Magnetic moments of Cr3Fe2NiC (Fd-3m)

The starting structure is that of W3Fe3C (Fd-3m), with the Fe on one of its sites replaced by Ni, and W replaced by Cr.

Method
VASP relaxed the atoms and the lattice in PBE, with PBE PAW potentials (C, Cr_pv, Fe_pv, Ni_pv), a 520 eV cutoff, Gaussian smearing of 0.1 eV and 4×4×4 k-points along the computed cell's own vectors. The spins are collinear and spin–orbit coupling is left out, so no moment has an orbital part. An atom's moment is the part within a sphere round it, so the atoms' moments needn't add up to the cell's. In a test, such moments on V to Ni lay typically 0.2 to 0.4 μB from measured ordered moments.

Computing times, on virtual CPUs of a shared server
Method | k-points | Work | Runs | Total CPU time
PBE (VASP) | 4×4×4 | 1 cell of 28 atoms, relaxed | 2 | 76 min
A total includes any relaxation, mostly from another method's geometry, and further runs for band edges, spin states, other properties or references, whose cells and meshes can differ.

The PBE formation energy is against the pure elements, each relaxed by the same method, and has no fitted corrections. In a test on known compounds, such values lay typically 0.05 eV per atom from measured enthalpies, and over 0.18 in one case of ten.

Results
Net spin moment of the 28-atom cell: PBE gives 11.78 μB
Formation energy: PBE gives 0.111 eV/atom
Volume: PBE gives 10.59 Å³ per atom

In PBE the state given has antiparallel spins that don't cancel, and no gap or one of under 0.1 eV. Its spins started with sizes of 3 μB on Cr, 3 μB on Fe and 1.5 μB on Ni. The crystal was relaxed from a start with parallel spins. No other order was tried, so the true one is left open. The relaxation kept the symmetry of the atoms and their starting spins. Any distortions of under 0.02 Å were then averaged out.

As the formation energy is positive, the crystal is unstable against its elements in this method.

Structure
The crystal is cubic, Fd-3m (No. 227, origin choice 1), with a = 10.584 Å. These and the sites are of the conventional cell, and the computed one has 28 atoms.

Element | Site | Position | Spin moment in PBE (μB)
C | 16c | 0.1250, 0.1250, 0.1250 | 0.04
Cr | 48f | 0, 0, 0.1901 | −0.43
Fe | 32e | 0.0854, 0.0854, 0.4146 | 1.96
Ni | 16d | 0.1250, 0.1250, 0.6250 | 0.34